Crystal record: Sc3Y2AlN6 (Cm)

This crystal was modelled from Sc3In2AlN6 (Cm; itself made from ScN by substitution) by replacing In by Y.

How was it computed?
We optimised the atoms and lattice with plane-wave PBEsol in VASP, keeping the symmetry. We then ran PBE (Quantum ESPRESSO) on the result. For comparison we relaxed it with the machine-learned potential SevenNet-l3i5+D3(BJ).

Computing times, on virtual CPUs of a shared server
Method | k-points | One run
PBEsol (VASP) | 8×8×3 | not given
PBE (Quantum ESPRESSO) | 8×8×3 | 4.5 min on 8 CPUs
revTPSS (VASP) | 8×8×3 | not given
SevenNet-l3i5+D3(BJ) | n/a | under 1 s on 1 CPU
One run is the wall time to compute the 12-atom cell from scratch, at fixed geometry with those k-points, plus any analysis of its bands, orbitals and charges, which differs between methods.

Where are the atoms?
data_Sc3Y2AlN6
_symmetry_space_group_name_H-M 'Cm'
_symmetry_Int_Tables_number 8
_cell_length_a 10.676
_cell_length_b 3.241
_cell_length_c 9.065
_cell_angle_alpha 90
_cell_angle_beta 114.85
_cell_angle_gamma 90
loop_
_atom_site_label
_atom_site_fract_x
_atom_site_fract_y
_atom_site_fract_z
N1 0.9972 0 0.7322
N2 0.3412 0 0.4296
N3 0.0124 0 0.2744
N4 0.6663 0 0.0877
N5 0.3218 0 0.9013
N6 0.6602 0 0.5801
Al1 0.0021 0 0.5053
Sc1 0.3303 0 0.6584
Sc2 0.6697 0 0.3445
Sc3 0.6623 0 0.8172
Y1 0.9988 0 0.9931
Y2 0.3376 0 0.1762

Y has 6 N at 2.28 to 2.49 Å; Sc has 6 N at 2.13 to 2.43 Å; Al has 6 N at 2.08 to 2.25 Å.

What does the calculation predict?
Method | Band gap (eV) | Formation energy (eV/atom) | Volume per atom (Å³)
PBEsol | 0.10 | −1.773 | 11.86
SevenNet-l3i5+D3(BJ) | n/a | −1.781 | 11.94
PBE | 0.21 | n/a | n/a

What is known of its stability?
At 0 K, SevenNet-l3i5+D3(BJ) finds it unstable, with imaginary vibration at the zone centre (down to 62i cm⁻¹).